Relaxed structures: BaNbO3

In BaNbO3, one Ba atom in 8 was replaced by Ca, Gd or Yb. All runs used one cell of 40 atoms, in which the atoms and the lattice relaxed.

BaNbO3 (Pm-3m), relaxed in PBEsol:
{"group": "Pm-3m", "cell": {"a": 4.073}, "sites": [["Ba", "1a", 0, 0, 0], ["Nb", "1b", 0.5, 0.5, 0.5], ["O", "3c", 0, 0.5, 0.5]]}

BaNbO3 (Pm-3m), relaxed in HSE03:
{"group": "Pm-3m", "cell": {"a": 4.082}, "sites": [["Ba", "1a", 0, 0, 0], ["Nb", "1b", 0.5, 0.5, 0.5], ["O", "3c", 0, 0.5, 0.5]]}

Ca substituting for Ba in BaNbO3 (Pm-3m), 1 in 8, relaxed in PBEsol:
{"group": "Pm-3m", "cell": {"a": 8.124}, "sites": [["Ba", "1b", 0.5, 0.5, 0.5], ["Ba", "3c", 0, 0.5, 0.5], ["Ba", "3d", 0, 0, 0.5], ["Ca", "1a", 0, 0, 0], ["Nb", "8g", 0.2487, 0.2487, 0.2487], ["O", "12i", 0, 0.2465, 0.2465], ["O", "12j", 0.249, 0.249, 0.5]]}

Ca substituting for Ba in BaNbO3 (Pm-3m), 1 in 8, relaxed in r2SCAN:
{"group": "Pm-3m", "cell": {"a": 8.175}, "sites": [["Ba", "1b", 0.5, 0.5, 0.5], ["Ba", "3c", 0, 0.5, 0.5], ["Ba", "3d", 0, 0, 0.5], ["Ca", "1a", 0, 0, 0], ["Nb", "8g", 0.2484, 0.2484, 0.2484], ["O", "12i", 0, 0.2461, 0.2461], ["O", "12j", 0.2489, 0.2489, 0.5]]}

Gd substituting for Ba in BaNbO3 (Pm-3m), 1 in 8, spin-polarized, relaxed in PBEsol (doubtful: the cells may differ in a second way, such as a distortion that only some of them made, so their differences needn't come from the stated change):
40
Lattice="8.1355 0 -0.0001 0 8.1355 0.0001 -0.0001 0.0001 8.1311" pbc="T T T"
Ba 4.062 0.003 0.029
O 1.985 1.993 0.015
O 6.139 1.994 0.015
Ba 4.062 4.071 0.028
Ba 8.13 4.07 0.029
O 1.985 6.148 0.015
O 6.139 6.147 0.015
O 2.021 0.003 2.044
O 6.103 0.003 2.044
Nb 2.015 2.024 2.038
O 4.062 2.031 2.031
Nb 6.109 2.024 2.038
O 8.13 2.029 2.044
O 2.022 4.071 2.031
O 6.102 4.071 2.031
Nb 2.015 6.118 2.038
O 4.062 6.11 2.031
Nb 6.109 6.118 2.038
O 8.13 6.112 2.044
Ba 8.13 0.003 3.985
Ba 4.062 0.003 4.071
O 2.025 2.034 4.083
O 6.099 2.034 4.083
Ba 4.062 4.071 4.066
Ba 8.13 4.071 4.071
O 2.025 6.107 4.082
O 6.099 6.107 4.083
Nb 2.035 2.044 6.119
O 4.062 2.026 6.125
Nb 6.089 2.044 6.119
O 2.018 4.071 6.125
O 6.106 4.071 6.125
Nb 2.035 6.097 6.118
O 4.062 6.115 6.125
Nb 6.089 6.097 6.119
O 1.954 0.003 6.167
O 6.171 0.003 6.167
O 8.13 1.962 6.167
O 8.13 6.179 6.167
Gd 8.131 0.002 7.706

Yb substituting for Ba in BaNbO3 (Pm-3m), 1 in 8, relaxed in PBEsol (doubtful: the cells may differ in a second way, such as a distortion that only some of them made, so their differences needn't come from the stated change):
40
Lattice="8.1292 0.0001 0 0.0001 8.1278 0 0 0 8.1292" pbc="T T T"
Nb 2.032 2.018 2.031
O 4.062 2.018 2.02
Nb 6.093 2.018 2.031
O 8.127 1.98 1.973
O 2.027 4.056 2.025
O 6.098 4.056 2.025
Nb 2.015 6.101 2.014
O 4.062 6.102 2.024
Nb 6.109 6.101 2.014
O 8.127 6.088 2.027
O 2.001 8.12 1.999
O 6.124 8.12 2
O 2.021 2.018 4.061
O 6.103 2.018 4.061
Ba 4.062 4.074 4.061
Ba 8.127 4.065 4.061
O 2.026 6.102 4.061
O 6.099 6.102 4.061
Ba 4.062 8.109 4.061
Ba 8.127 8.108 4.061
Nb 2.032 2.018 6.092
O 4.062 2.018 6.102
Nb 6.093 2.018 6.092
O 8.127 1.98 6.149
O 2.027 4.056 6.097
O 6.098 4.056 6.097
Nb 2.015 6.101 6.108
O 4.062 6.102 6.098
Nb 6.109 6.101 6.108
O 8.127 6.088 6.095
O 2.001 8.12 6.123
O 6.124 8.12 6.123
Yb 8.128 0.43 8.126
O 1.974 1.98 8.126
O 6.15 1.98 8.126
Ba 4.062 4.065 8.126
Ba 8.127 4.136 8.126
O 2.028 6.088 8.126
O 6.096 6.088 8.126
Ba 4.062 8.108 8.126

Yb substituting for Ba in BaNbO3 (Pm-3m), 1 in 8, relaxed in r2SCAN (doubtful: the cells may differ in a second way, such as a distortion that only some of them made, so their differences needn't come from the stated change):
40
Lattice="8.1788 -0.0001 0 -0.0001 8.1782 0 0 0 8.1788" pbc="T T T"
Nb 2.041 2.03 2.04
O 4.087 2.031 2.031
Nb 6.133 2.03 2.04
O 8.176 1.992 1.985
O 2.036 4.082 2.035
O 6.137 4.082 2.035
Nb 2.025 6.142 2.024
O 4.087 6.142 2.034
Nb 6.149 6.142 2.024
O 8.176 6.135 2.032
O 2.009 8.172 2.008
O 6.165 8.172 2.008
O 2.032 2.031 4.086
O 6.142 2.031 4.086
Ba 4.087 4.1 4.086
Ba 8.176 4.09 4.086
O 2.035 6.142 4.086
O 6.138 6.142 4.086
Ba 4.087 8.16 4.086
Ba 8.176 8.163 4.086
Nb 2.041 2.03 6.132
O 4.087 2.031 6.141
Nb 6.133 2.03 6.132
O 2.036 4.082 6.136
O 6.137 4.082 6.136
Nb 2.025 6.142 6.148
O 4.087 6.142 6.137
Nb 6.149 6.142 6.148
O 8.176 6.135 6.14
O 8.176 1.992 6.187
O 2.009 8.172 6.164
O 6.165 8.172 6.164
Yb 8.176 0.363 8.175
O 1.986 1.992 8.175
O 6.189 1.992 8.175
Ba 4.087 4.09 8.175
Ba 8.176 4.145 8.175
O 2.033 6.135 8.175
O 6.141 6.135 8.175
Ba 4.087 8.163 8.175
